Relaxed structures: AgInSe2

Biaxial strain was applied to AgInSe2 in the (110) plane. Positive strain is tensile. The atoms and the rest of the lattice relaxed, so that the only stress is the imposed one.

AgInSe2 (I-42d), relaxed in HSE06 (VASP):
{"group": "I-42d", "cell": {"a": 6.166, "c": 11.897}, "sites": [["Ag", "4a", 0, 0, 0], ["In", "4b", 0, 0, 0.5], ["Se", "8d", 0.2403, 0.25, 0.625]]}

AgInSe2 (I-42d), relaxed in OFR2 (VASP):
{"group": "I-42d", "cell": {"a": 6.086, "c": 11.846}, "sites": [["Ag", "4a", 0, 0, 0], ["In", "4b", 0, 0, 0.5], ["Se", "8d", 0.2471, 0.75, 0.625]]}

AgInSe2 (I-42d), relaxed in LAK (VASP):
{"group": "I-42d", "cell": {"a": 6.291, "c": 12.04}, "sites": [["Ag", "4a", 0, 0, 0], ["In", "4b", 0, 0, 0.5], ["Se", "8d", 0.2369, 0.75, 0.625]]}

AgInSe2 (I-42d), relaxed in LDA (SIESTA):
{"group": "I-42d", "cell": {"a": 6.052, "c": 11.878}, "sites": [["Ag", "4a", 0, 0, 0], ["In", "4b", 0, 0, 0.5], ["Se", "8d", 0.2498, 0.75, 0.125]]}

AgInSe2 (I-42d), -0.5% biaxial strain in the (110) plane, relaxed in HSE06 (VASP):
{"group": "Fdd2", "cell": {"a": 8.674, "b": 8.763, "c": 11.837}, "sites": [["Ag", "8a", 0, 0, 0.2509], ["In", "8a", 0, 0, 0.7503], ["Se", "16b", 0.0045, 0.245, 0.8744]]}

AgInSe2 (I-42d), -0.5% biaxial strain in the (110) plane, relaxed in PBEsol (VASP):
{"group": "Fdd2", "cell": {"a": 8.532, "b": 8.621, "c": 11.827}, "sites": [["Ag", "8a", 0, 0, 0.2507], ["In", "8a", 0, 0, 0.7505], ["Se", "16b", 0.0003, 0.2498, 0.3744]]}

AgInSe2 (I-42d), -0.5% biaxial strain in the (110) plane, relaxed in r2SCAN (VASP):
{"group": "Fdd2", "cell": {"a": 8.651, "b": 8.741, "c": 11.822}, "sites": [["Ag", "8a", 0, 0, 0.2489], ["In", "8a", 0, 0, 0.7498], ["Se", "16b", 0.0028, 0.2535, 0.1256]]}

AgInSe2 (I-42d), -0.5% biaxial strain in the (110) plane, relaxed in OFR2 (VASP):
{"group": "Fdd2", "cell": {"a": 8.563, "b": 8.654, "c": 11.787}, "sites": [["Ag", "8a", 0, 0, 0.2511], ["In", "8a", 0, 0, 0.7502], ["Se", "16b", 0.0011, 0.2483, 0.8743]]}

AgInSe2 (I-42d), -0.5% biaxial strain in the (110) plane, relaxed in LDA (SIESTA):
{"group": "Fdd2", "cell": {"a": 8.516, "b": 8.608, "c": 11.819}, "sites": [["Ag", "8a", 0, 0, 0.2511], ["In", "8a", 0, 0, 0.7502], ["Se", "16b", 0.0004, 0.2502, 0.3743]]}

AgInSe2 (I-42d), +0.5% biaxial strain in the (110) plane, relaxed in HSE06 (VASP):
{"group": "Fdd2", "cell": {"a": 8.678, "b": 8.762, "c": 11.956}, "sites": [["Ag", "8a", 0, 0, 0.9991], ["In", "8a", 0, 0, 0.4999], ["Se", "16b", 0.0046, 0.2553, 0.8755]]}

AgInSe2 (I-42d), +0.5% biaxial strain in the (110) plane, relaxed in PBEsol (VASP):
{"group": "Fdd2", "cell": {"a": 8.53, "b": 8.618, "c": 11.946}, "sites": [["Ag", "8a", 0, 0, 0.0009], ["In", "8a", 0, 0, 0.5003], ["Se", "16b", 0.0004, 0.25, 0.1244]]}

AgInSe2 (I-42d), +0.5% biaxial strain in the (110) plane, relaxed in r2SCAN (VASP):
{"group": "Fdd2", "cell": {"a": 8.648, "b": 8.738, "c": 11.94}, "sites": [["Ag", "8a", 0, 0, 0.0011], ["In", "8a", 0, 0, 0.5001], ["Se", "16b", 0.0029, 0.2463, 0.6244]]}

AgInSe2 (I-42d), +0.5% biaxial strain in the (110) plane, relaxed in OFR2 (VASP):
{"group": "Fdd2", "cell": {"a": 8.559, "b": 8.649, "c": 11.905}, "sites": [["Ag", "8a", 0, 0, 0.999], ["In", "8a", 0, 0, 0.4998], ["Se", "16b", 0.0012, 0.2518, 0.8756]]}

AgInSe2 (I-42d), +0.5% biaxial strain in the (110) plane, relaxed in LDA (SIESTA):
{"group": "Fdd2", "cell": {"a": 8.511, "b": 8.602, "c": 11.938}, "sites": [["Ag", "8a", 0, 0, 0.001], ["In", "8a", 0, 0, 0.5003], ["Se", "16b", 0.0004, 0.2502, 0.1244]]}

AgInSe2 (I-42d), +1% biaxial strain in the (110) plane, relaxed in HSE06 (VASP):
{"group": "Fdd2", "cell": {"a": 8.637, "b": 8.805, "c": 12.016}, "sites": [["Ag", "8a", 0, 0, 0.9982], ["In", "8a", 0, 0, 0.4997], ["Se", "16b", 0.0045, 0.2557, 0.876]]}

AgInSe2 (I-42d), +1% biaxial strain in the (110) plane, relaxed in PBEsol (VASP):
{"group": "Fdd2", "cell": {"a": 8.485, "b": 8.661, "c": 12.005}, "sites": [["Ag", "8a", 0, 0, 0.0018], ["In", "8a", 0, 0, 0.5006], ["Se", "16b", 0.0006, 0.2503, 0.1238]]}

AgInSe2 (I-42d), +1% biaxial strain in the (110) plane, relaxed in r2SCAN (VASP):
{"group": "Fdd2", "cell": {"a": 8.603, "b": 8.782, "c": 12.0}, "sites": [["Ag", "8a", 0, 0, 0.0021], ["In", "8a", 0, 0, 0.5004], ["Se", "16b", 0.0027, 0.246, 0.6238]]}

AgInSe2 (I-42d), +1% biaxial strain in the (110) plane, relaxed in OFR2 (VASP):
{"group": "Fdd2", "cell": {"a": 8.511, "b": 8.692, "c": 11.964}, "sites": [["Ag", "8a", 0, 0, 0.0022], ["In", "8a", 0, 0, 0.5004], ["Se", "16b", 0.0009, 0.2478, 0.6237]]}

AgInSe2 (I-42d), +1% biaxial strain in the (110) plane, relaxed in LAK (VASP):
{"group": "Fdd2", "cell": {"a": 8.802, "b": 8.985, "c": 12.164}, "sites": [["Ag", "8a", 0, 0, 0.0026], ["In", "8a", 0, 0, 0.4999], ["Se", "16b", 0.0058, 0.2424, 0.6238]]}

AgInSe2 (I-42d), +1% biaxial strain in the (110) plane, relaxed in LDA (SIESTA):
{"group": "Fdd2", "cell": {"a": 8.462, "b": 8.645, "c": 11.997}, "sites": [["Ag", "8a", 0, 0, 0.9979], ["In", "8a", 0, 0, 0.4996], ["Se", "16b", 0.0007, 0.2495, 0.3762]]}

AgInSe2 (I-42d), +1% biaxial strain in the (110) plane, other dimensions held, relaxed in HSE06 (VASP):
{"group": "Fdd2", "cell": {"a": 8.718, "b": 8.805, "c": 12.016}, "sites": [["Ag", "8a", 0, 0, 0.9992], ["In", "8a", 0, 0, 0.4998], ["Se", "16b", 0.0052, 0.2558, 0.8755]]}

AgInSe2 (I-42d), +1% biaxial strain in the (110) plane, other dimensions held, relaxed in PBEsol (VASP):
{"group": "Fdd2", "cell": {"a": 8.575, "b": 8.661, "c": 12.005}, "sites": [["Ag", "8a", 0, 0, 0.0008], ["In", "8a", 0, 0, 0.5003], ["Se", "16b", 0.0001, 0.2503, 0.1244]]}

AgInSe2 (I-42d), +1% biaxial strain in the (110) plane, other dimensions held, relaxed in r2SCAN (VASP):
{"group": "Fdd2", "cell": {"a": 8.695, "b": 8.782, "c": 12.0}, "sites": [["Ag", "8a", 0, 0, 0.0009], ["In", "8a", 0, 0, 0.5002], ["Se", "16b", 0.0035, 0.246, 0.6244]]}

AgInSe2 (I-42d), +1% biaxial strain in the (110) plane, other dimensions held, relaxed in OFR2 (VASP):
{"group": "Fdd2", "cell": {"a": 8.606, "b": 8.692, "c": 11.964}, "sites": [["Ag", "8a", 0, 0, 0.0009], ["In", "8a", 0, 0, 0.5003], ["Se", "16b", 0.0016, 0.2479, 0.6244]]}

AgInSe2 (I-42d), +1% biaxial strain in the (110) plane, other dimensions held, relaxed in LDA (SIESTA):
{"group": "Fdd2", "cell": {"a": 8.559, "b": 8.645, "c": 11.997}, "sites": [["Ag", "8a", 0, 0, 0.9991], ["In", "8a", 0, 0, 0.4998], ["Se", "16b", 0.0001, 0.2496, 0.3756]]}
